Relaxed structures from a DFT study of Sc on Al's site in AlN (P63mc); neutral

They can include metastable forms, forms that only their symmetry keeps from distorting, and reference structures, such as a clean host or a free molecule. Many lattices were held, and may come from another functional.

A supercell with the defect (35 Al, 36 N and 1 Sc atoms), relaxed in r2SCAN:
72
Lattice="9.3154 0 0 4.6577 8.0673 0 0 0 9.952" pbc="T T T"
Al 3.132 1.786 0.009
Al 6.183 1.786 0.009
Al 4.658 4.482 0.006
Al 7.755 4.509 0.009
Al 10.876 4.509 0.009
Al 6.23 7.151 0.009
Al 9.316 7.171 0
Al 12.401 7.151 0.009
N 3.101 1.789 1.911
N 6.21 1.789 1.911
N 4.655 4.48 1.902
N 7.763 4.479 1.911
N 10.863 4.479 1.911
N 6.208 7.171 1.911
N 9.313 7.169 1.901
N 12.418 7.171 1.911
N 9.313 1.791 2.032
Al 1.562 0.891 2.533
Al 4.657 0.893 2.495
Al 7.753 0.891 2.533
Al 3.106 3.586 2.494
Al 6.209 3.586 2.494
Al 9.315 3.596 2.533
Al 4.657 6.274 2.494
Al 7.765 6.276 2.495
Al 10.865 6.276 2.495
N 1.563 0.894 4.427
N 4.66 0.896 4.389
N 7.758 0.894 4.427
N 3.11 3.589 4.389
N 6.21 3.589 4.389
N 9.318 3.596 4.427
N 4.66 6.274 4.389
N 7.768 6.278 4.389
N 10.868 6.278 4.389
Al 3.115 1.797 4.983
Al 6.201 1.797 4.983
Al 9.315 1.793 4.997
Al 4.658 4.482 4.984
Al 7.754 4.488 4.983
Al 10.877 4.488 4.983
Al 6.211 7.161 4.983
Al 9.316 7.171 4.985
Al 12.42 7.161 4.983
N 3.115 1.799 6.87
N 6.195 1.799 6.87
N 9.313 1.791 6.928
N 4.655 4.48 6.884
N 7.747 4.487 6.87
N 10.879 4.487 6.87
N 6.207 7.154 6.87
N 9.313 7.169 6.884
N 12.419 7.154 6.87
Al 1.584 0.878 7.443
Al 7.73 0.878 7.443
Al 9.315 3.622 7.443
Al 4.657 0.898 7.474
Al 3.106 3.586 7.471
Al 6.209 3.586 7.471
Al 4.657 6.273 7.471
Al 7.761 6.274 7.474
Al 10.869 6.274 7.474
N 1.686 0.823 9.316
N 7.634 0.823 9.316
N 9.318 3.738 9.316
N 4.66 0.897 9.369
N 3.105 3.586 9.374
N 6.215 3.586 9.374
N 4.66 6.28 9.374
N 7.766 6.277 9.369
N 10.869 6.277 9.369
Sc 9.315 1.793 9.908

A supercell with the defect (95 Al, 96 N and 1 Sc atoms), relaxed in r2SCAN:
192
Lattice="12.4205 0 0 6.2102 10.7565 0 0 0 14.928" pbc="T T T"
Al 3.146 1.785 0.008
Al 6.21 1.795 0.012
Al 9.274 1.785 0.008
Al 4.659 4.483 0.008
Al 7.762 4.483 0.008
Al 10.855 4.521 0.008
Al 13.987 4.521 0.008
Al 6.21 7.169 0.008
Al 9.313 7.17 0.012
Al 12.42 7.175 0.005
Al 15.528 7.17 0.012
Al 7.79 9.829 0.008
Al 17.051 9.828 0.008
Al 10.871 9.858 0.005
Al 13.969 9.858 0.005
N 3.107 1.791 1.91
N 6.21 1.794 1.911
N 9.312 1.791 1.91
N 4.657 4.481 1.908
N 7.763 4.481 1.908
N 10.867 4.484 1.909
N 13.973 4.484 1.91
N 6.21 7.171 1.908
N 9.314 7.17 1.911
N 12.42 7.17 1.907
N 15.526 7.17 1.911
N 7.764 9.858 1.909
N 10.867 9.86 1.907
N 13.973 9.86 1.907
N 17.075 9.858 1.909
N 12.42 1.792 2.023
Al 1.565 0.889 2.525
Al 4.66 0.895 2.5
Al 7.76 0.895 2.501
Al 10.856 0.889 2.526
Al 3.105 3.585 2.499
Al 6.21 3.586 2.498
Al 9.316 3.585 2.499
Al 12.421 3.6 2.525
Al 4.658 6.274 2.498
Al 7.762 6.274 2.498
Al 10.868 6.277 2.5
Al 13.973 6.277 2.5
Al 6.21 8.964 2.499
Al 9.317 8.962 2.5
Al 12.42 8.964 2.495
Al 15.523 8.962 2.5
N 1.564 0.891 4.418
N 4.659 0.897 4.398
N 7.762 0.897 4.398
N 10.858 0.891 4.418
N 3.105 3.585 4.399
N 6.211 3.586 4.395
N 9.317 3.585 4.399
N 12.421 3.598 4.418
N 4.659 6.275 4.395
N 7.763 6.275 4.395
N 10.868 6.276 4.398
N 13.974 6.276 4.398
N 6.211 8.965 4.399
N 9.316 8.963 4.398
N 12.421 8.964 4.393
N 15.525 8.963 4.398
Al 3.109 1.793 4.995
Al 6.21 1.794 4.985
Al 9.311 1.793 4.995
Al 12.42 1.793 4.978
Al 4.658 4.482 4.984
Al 7.762 4.482 4.984
Al 10.866 4.485 4.995
Al 13.975 4.485 4.995
Al 6.21 7.17 4.984
Al 9.315 7.171 4.985
Al 12.42 7.172 4.985
Al 15.526 7.171 4.985
Al 7.765 9.856 4.995
Al 10.869 9.859 4.985
Al 13.972 9.859 4.985
Al 17.076 9.856 4.995
N 3.106 1.793 6.891
N 6.21 1.793 6.882
N 9.314 1.793 6.891
N 12.42 1.792 6.884
N 4.658 4.482 6.881
N 7.761 4.482 6.881
N 10.867 4.482 6.891
N 13.973 4.482 6.891
N 6.21 7.169 6.881
N 9.314 7.17 6.882
N 12.42 7.172 6.882
N 15.526 7.17 6.882
N 7.763 9.858 6.891
N 10.868 9.859 6.882
N 13.971 9.859 6.882
N 17.077 9.858 6.891
Al 1.55 0.898 7.476
Al 4.66 0.895 7.472
Al 7.761 0.895 7.472
Al 10.871 0.898 7.476
Al 3.108 3.587 7.472
Al 6.21 3.586 7.472
Al 9.312 3.587 7.472
Al 12.421 3.582 7.476
Al 4.658 6.274 7.471
Al 7.762 6.274 7.471
Al 10.868 6.277 7.472
Al 13.973 6.277 7.472
Al 6.21 8.96 7.472
Al 9.318 8.963 7.472
Al 12.42 8.964 7.473
Al 15.523 8.963 7.472
N 1.55 0.899 9.381
N 4.661 0.895 9.367
N 7.761 0.895 9.367
N 10.871 0.899 9.381
N 3.11 3.588 9.366
N 6.211 3.587 9.369
N 9.312 3.588 9.366
N 12.421 3.582 9.381
N 4.659 6.275 9.369
N 7.763 6.275 9.369
N 10.869 6.278 9.367
N 13.973 6.279 9.367
N 6.211 8.96 9.366
N 9.319 8.963 9.367
N 12.421 8.964 9.371
N 15.523 8.963 9.367
Al 3.112 1.796 9.95
Al 6.21 1.793 9.957
Al 9.309 1.796 9.95
Al 12.42 1.793 9.983
Al 4.659 4.483 9.96
Al 7.761 4.483 9.96
Al 10.862 4.486 9.951
Al 13.979 4.486 9.95
Al 6.21 7.169 9.96
Al 9.315 7.171 9.957
Al 12.42 7.172 9.959
Al 15.526 7.171 9.957
Al 7.763 9.853 9.951
Al 10.868 9.86 9.959
Al 13.972 9.86 9.959
Al 17.077 9.853 9.95
N 3.119 1.799 11.842
N 9.3 1.799 11.842
N 10.855 4.491 11.842
N 13.985 4.491 11.842
N 7.764 9.844 11.842
N 17.076 9.844 11.842
N 6.21 1.795 11.853
N 12.42 1.792 11.912
N 4.659 4.483 11.859
N 7.761 4.483 11.859
N 6.21 7.168 11.859
N 9.313 7.169 11.853
N 12.42 7.17 11.858
N 15.527 7.169 11.853
N 10.867 9.86 11.858
N 13.973 9.86 11.858
Al 1.59 0.875 12.422
Al 4.664 0.897 12.446
Al 7.756 0.897 12.446
Al 10.831 0.875 12.422
Al 3.107 3.586 12.443
Al 6.21 3.585 12.447
Al 9.314 3.586 12.443
Al 12.421 3.628 12.422
Al 4.658 6.275 12.447
Al 7.763 6.275 12.447
Al 10.864 6.28 12.446
Al 13.977 6.28 12.446
Al 6.21 8.962 12.443
Al 9.318 8.958 12.446
Al 12.42 8.964 12.449
Al 15.523 8.958 12.446
N 1.694 0.815 14.295
N 10.727 0.815 14.295
N 4.684 0.894 14.344
N 7.737 0.894 14.344
N 3.104 3.585 14.347
N 6.211 3.587 14.348
N 9.318 3.585 14.347
N 12.421 3.749 14.295
N 4.659 6.275 14.348
N 7.762 6.275 14.348
N 10.857 6.298 14.344
N 13.984 6.299 14.344
N 9.331 8.943 14.344
N 15.511 8.943 14.344
N 6.211 8.966 14.347
N 12.421 8.964 14.346
Sc 12.42 1.792 14.874

A supercell with the defect (35 Al, 36 N and 1 Sc atoms), relaxed in HSE06 with r2SCAN's correction to the forces for the k-mesh:
72
Lattice="9.3133 0 0 4.6567 8.0656 0 0 0 9.9491" pbc="T T T"
Al 3.132 1.785 0.009
Al 6.182 1.785 0.009
Al 4.657 4.481 0.006
Al 7.754 4.509 0.009
Al 10.873 4.509 0.008
Al 6.229 7.15 0.009
Al 12.398 7.15 0.009
Al 9.314 7.17 0
N 3.1 1.788 1.911
N 6.208 1.788 1.911
N 4.654 4.479 1.902
N 7.761 4.478 1.91
N 10.861 4.478 1.91
N 6.207 7.169 1.911
N 9.311 7.167 1.901
N 12.415 7.169 1.91
N 9.311 1.79 2.027
Al 1.561 0.891 2.532
Al 4.656 0.893 2.494
Al 7.752 0.891 2.532
Al 3.105 3.585 2.492
Al 6.208 3.585 2.493
Al 9.313 3.595 2.532
Al 4.656 6.272 2.492
Al 7.763 6.274 2.494
Al 10.863 6.274 2.494
N 1.562 0.894 4.426
N 4.659 0.896 4.388
N 7.756 0.894 4.426
N 3.109 3.588 4.388
N 6.209 3.588 4.388
N 9.316 3.596 4.426
N 4.659 6.273 4.388
N 7.766 6.277 4.388
N 10.866 6.277 4.388
Al 3.114 1.797 4.982
Al 6.2 1.797 4.982
Al 9.313 1.793 4.995
Al 4.657 4.481 4.983
Al 7.753 4.487 4.982
Al 10.874 4.487 4.982
Al 6.21 7.159 4.982
Al 9.314 7.17 4.983
Al 12.417 7.159 4.982
N 3.115 1.798 6.869
N 6.194 1.798 6.869
N 9.311 1.79 6.925
N 4.654 4.479 6.883
N 7.745 4.486 6.869
N 10.876 4.486 6.869
N 6.206 7.152 6.869
N 9.311 7.167 6.882
N 12.416 7.152 6.869
Al 1.584 0.877 7.441
Al 7.729 0.877 7.441
Al 9.313 3.622 7.441
Al 4.656 0.897 7.472
Al 3.105 3.585 7.469
Al 6.208 3.585 7.469
Al 4.656 6.272 7.469
Al 7.76 6.272 7.472
Al 10.867 6.272 7.472
N 1.682 0.825 9.314
N 7.637 0.825 9.315
N 9.316 3.734 9.314
N 4.659 0.897 9.366
N 3.104 3.585 9.372
N 6.214 3.585 9.372
N 4.659 6.279 9.372
N 7.765 6.276 9.366
N 10.867 6.276 9.366
Sc 9.313 1.792 9.905

A supercell with the defect (35 Al, 36 N and 1 Sc atoms), relaxed in PBEsol with r2SCAN's correction to the forces for the k-mesh:
72
Lattice="9.3391 0 0 4.6695 8.0879 0 0 0 9.9644" pbc="T T T"
Al 3.139 1.792 0.009
Al 6.201 1.792 0.009
Al 4.67 4.494 0.005
Al 7.775 4.519 0.009
Al 10.904 4.518 0.009
Al 6.244 7.171 0.009
Al 9.339 7.189 0
Al 12.435 7.17 0.009
N 3.109 1.794 1.914
N 6.225 1.793 1.915
N 4.667 4.491 1.906
N 7.781 4.49 1.914
N 10.891 4.49 1.915
N 6.224 7.189 1.914
N 9.336 7.187 1.905
N 12.449 7.189 1.914
N 9.336 1.795 2.023
Al 1.565 0.893 2.532
Al 4.669 0.895 2.498
Al 7.773 0.893 2.532
Al 3.114 3.595 2.496
Al 6.225 3.595 2.496
Al 9.339 3.605 2.532
Al 4.669 6.289 2.496
Al 7.785 6.292 2.498
Al 10.893 6.292 2.498
N 1.566 0.897 4.431
N 4.672 0.898 4.396
N 7.778 0.897 4.431
N 3.118 3.599 4.396
N 6.226 3.598 4.396
N 9.342 3.605 4.431
N 4.672 6.29 4.396
N 7.788 6.295 4.396
N 10.896 6.295 4.396
Al 3.123 1.802 4.988
Al 6.217 1.802 4.988
Al 9.339 1.798 5
Al 4.67 4.494 4.991
Al 7.775 4.499 4.988
Al 10.904 4.499 4.988
Al 6.227 7.179 4.988
Al 9.339 7.189 4.991
Al 12.451 7.179 4.988
N 3.123 1.803 6.881
N 6.211 1.803 6.881
N 9.336 1.795 6.933
N 4.667 4.491 6.895
N 7.767 4.497 6.881
N 10.906 4.497 6.881
N 6.222 7.172 6.881
N 9.336 7.187 6.895
N 12.45 7.172 6.881
Al 1.586 0.881 7.451
Al 4.669 0.9 7.483
Al 7.752 0.881 7.451
Al 3.114 3.595 7.48
Al 6.225 3.595 7.48
Al 9.339 3.629 7.452
Al 4.669 6.289 7.48
Al 7.781 6.289 7.483
Al 10.896 6.289 7.483
N 1.682 0.831 9.331
N 7.663 0.83 9.331
N 9.342 3.738 9.331
N 4.672 0.9 9.382
N 3.114 3.596 9.387
N 6.231 3.596 9.387
N 4.672 6.296 9.387
N 7.786 6.294 9.382
N 10.897 6.293 9.382
Sc 9.339 1.797 9.92
